Relaxed structures: ZrTiO4

Biaxial strain was applied to ZrTiO4 in the (001) plane. Positive strain is tensile. The atoms and the rest of the lattice relaxed, so that the only stress is the imposed one.

ZrTiO4 (I-4m2), -1% biaxial strain in the (001) plane, relaxed in PBE (VASP):
{"group": "I-4m2", "cell": {"a": 3.88, "c": 10.404}, "sites": [["O", "4e", 0, 0, 0.2117], ["O", "4f", 0, 0.5, 0.5581], ["Ti", "2d", 0, 0.5, 0.75], ["Zr", "2a", 0, 0, 0]]}

ZrTiO4 (I-4m2), +1% biaxial strain in the (001) plane, relaxed in PBE (VASP):
{"group": "I-4m2", "cell": {"a": 3.958, "c": 10.133}, "sites": [["O", "4e", 0, 0, 0.2146], ["O", "4f", 0, 0.5, 0.5548], ["Ti", "2d", 0, 0.5, 0.75], ["Zr", "2a", 0, 0, 0]]}

ZrTiO4 (I-4m2), +2% biaxial strain in the (001) plane, relaxed in PBE (VASP):
{"group": "I-4m2", "cell": {"a": 3.998, "c": 10.012}, "sites": [["O", "4e", 0, 0, 0.2158], ["O", "4f", 0, 0.5, 0.5533], ["Ti", "2d", 0, 0.5, 0.75], ["Zr", "2a", 0, 0, 0]]}

ZrTiO4 (I-4m2), +2% biaxial strain in the (001) plane, other dimensions held, relaxed in PBE (VASP):
{"group": "I-4m2", "cell": {"a": 3.998, "c": 10.264}, "sites": [["O", "4e", 0, 0, 0.2127], ["O", "4f", 0, 0.5, 0.5558], ["Ti", "2d", 0, 0.5, 0.75], ["Zr", "2a", 0, 0, 0]]}
